Relaxed structures: TaTiRu3Co3

Biaxial strain was applied to TaTiRu3Co3 in the (001) plane. Positive strain is tensile. The atoms and the rest of the lattice relaxed, so that the only stress is the imposed one.

TaTiRu3Co3 (P4mm), -1% biaxial strain in the (001) plane, relaxed in r2SCAN (VASP):
{"group": "P4mm", "cell": {"a": 3.687, "c": 7.541}, "sites": [["Co", "1a", 0, 0, 0.7379], ["Co", "2c", 0, 0.5, 0.5033], ["Ru", "1a", 0, 0, 0.2688], ["Ru", "2c", 0, 0.5, 0.9946], ["Ta", "1b", 0.5, 0.5, 0.7349], ["Ti", "1b", 0.5, 0.5, 0.2627]]}

TaTiRu3Co3 (P4mm), -1% biaxial strain in the (001) plane, relaxed in PBEsol (VASP):
{"group": "P4mm", "cell": {"a": 3.669, "c": 7.483}, "sites": [["Co", "1a", 0, 0, 0.7386], ["Co", "2c", 0, 0.5, 0.5023], ["Ru", "1a", 0, 0, 0.2677], ["Ru", "2c", 0, 0.5, 0.9958], ["Ta", "1b", 0.5, 0.5, 0.735], ["Ti", "1b", 0.5, 0.5, 0.2624]]}

TaTiRu3Co3 (P4mm), -2% biaxial strain in the (001) plane, relaxed in r2SCAN (VASP):
{"group": "P4mm", "cell": {"a": 3.65, "c": 7.634}, "sites": [["Co", "1a", 0, 0, 0.7377], ["Co", "2c", 0, 0.5, 0.5037], ["Ru", "1a", 0, 0, 0.2682], ["Ru", "2c", 0, 0.5, 0.9944], ["Ta", "1b", 0.5, 0.5, 0.7341], ["Ti", "1b", 0.5, 0.5, 0.2638]]}

TaTiRu3Co3 (P4mm), -2% biaxial strain in the (001) plane, relaxed in PBEsol (VASP):
{"group": "P4mm", "cell": {"a": 3.632, "c": 7.573}, "sites": [["Co", "1a", 0, 0, 0.7385], ["Co", "2c", 0, 0.5, 0.5026], ["Ru", "1a", 0, 0, 0.2674], ["Ru", "2c", 0, 0.5, 0.9956], ["Ta", "1b", 0.5, 0.5, 0.7342], ["Ti", "1b", 0.5, 0.5, 0.2634]]}

TaTiRu3Co3 (P4mm), -3% biaxial strain in the (001) plane, relaxed in r2SCAN (VASP):
{"group": "P4mm", "cell": {"a": 3.612, "c": 7.727}, "sites": [["Co", "1a", 0, 0, 0.7375], ["Co", "2c", 0, 0.5, 0.5041], ["Ru", "1a", 0, 0, 0.2676], ["Ru", "2c", 0, 0.5, 0.9942], ["Ta", "1b", 0.5, 0.5, 0.7333], ["Ti", "1b", 0.5, 0.5, 0.2651]]}

TaTiRu3Co3 (P4mm), -3% biaxial strain in the (001) plane, relaxed in PBEsol (VASP):
{"group": "P4mm", "cell": {"a": 3.595, "c": 7.665}, "sites": [["Co", "1a", 0, 0, 0.7383], ["Co", "2c", 0, 0.5, 0.5029], ["Ru", "1a", 0, 0, 0.2669], ["Ru", "2c", 0, 0.5, 0.9955], ["Ta", "1b", 0.5, 0.5, 0.7333], ["Ti", "1b", 0.5, 0.5, 0.2646]]}

TaTiRu3Co3 (P4mm), -3% biaxial strain in the (001) plane, other dimensions held, relaxed in r2SCAN (VASP):
{"group": "P4mm", "cell": {"a": 3.612, "c": 7.45}, "sites": [["Co", "1a", 0, 0, 0.7371], ["Co", "2c", 0, 0.5, 0.5031], ["Ru", "1a", 0, 0, 0.2687], ["Ru", "2c", 0, 0.5, 0.9952], ["Ta", "1b", 0.5, 0.5, 0.7337], ["Ti", "1b", 0.5, 0.5, 0.2639]]}

TaTiRu3Co3 (P4mm), -3% biaxial strain in the (001) plane, other dimensions held, relaxed in PBEsol (VASP):
{"group": "P4mm", "cell": {"a": 3.595, "c": 7.396}, "sites": [["Co", "1a", 0, 0, 0.7377], ["Co", "2c", 0, 0.5, 0.5022], ["Ru", "1a", 0, 0, 0.2678], ["Ru", "2c", 0, 0.5, 0.9963], ["Ta", "1b", 0.5, 0.5, 0.7339], ["Ti", "1b", 0.5, 0.5, 0.2636]]}
